Crystal record: Mg3ZnTi2Si2O12 (P1)

This crystal was built from Mg2GeSiO6 (Cc; itself made from MgGeO3 by substitution) by replacing 25% of the Mg by Zn in an ordered pattern, then replacing Ge by Ti.

How was it computed?
Structure relaxed by r2SCAN in the program VASP. Relaxed separately: PBEsol (VASP).

Computing times, on virtual CPUs of a shared Intel Xeon server
Method | k-points | One run
r2SCAN (VASP) | 3×3×4 | not given
r2SCAN (GPAW) | 3×3×4 | 23 min on 8 CPUs
PBEsol (VASP) | 3×3×4 | not given
LAK (VASP) | 3×3×4 | not given
One run is the wall time to compute the 20-atom cell from scratch, at fixed geometry with those k-points, plus any analysis of its bands, orbitals and charges, which differs between methods.

Where are the atoms?
The crystal is triclinic (P1). Its primitive cell in fractional coordinates:
a, b, c = 6.582, 6.605, 5.169 Å; α, β, γ = 99.84°, 99.78°, 85.95°
O 0.5991 0.7028 0.5688
O 0.2895 0.4424 0.8775
O 0.4439 0.2913 0.3786
O 0.6991 0.5984 0.0669
O 0.3831 0.8515 0.1492
O 0.1331 0.6282 0.3883
O 0.6275 0.133 0.8889
O 0.8504 0.3861 0.6446
O 0.9692 0.7788 0.8739
O 0.2032 0.0201 0.6445
O 0.0225 0.2021 0.1493
O 0.7831 0.9652 0.3659
Zn 0.9057 0.0914 0.7571
Mg 0.0877 0.905 0.257
Mg 0.258 0.7358 0.7668
Mg 0.7363 0.257 0.2669
Si 0.7887 0.6127 0.7852
Si 0.6112 0.7887 0.2845
Ti 0.4008 0.2078 0.6923
Ti 0.208 0.4019 0.1937

What does the calculation predict?
Band gap (eV): r2SCAN gives 3.84, PBEsol gives 3.42
Formation energy (eV/atom): r2SCAN gives −2.982, PBEsol gives −2.786
Volume per atom (Å³): r2SCAN gives 10.90, PBEsol gives 10.88

In r2SCAN the gap is indirect; the valence edge is mainly O p; the conduction edge is mainly Ti d. The force field rigid-ion Morse has no result, as it relaxes the parent to another structure.

What is known of its stability?
At 0 K, the machine-learned potential SevenNet-l3i5+D3(BJ) finds no imaginary vibration in a supercell of 40 atoms.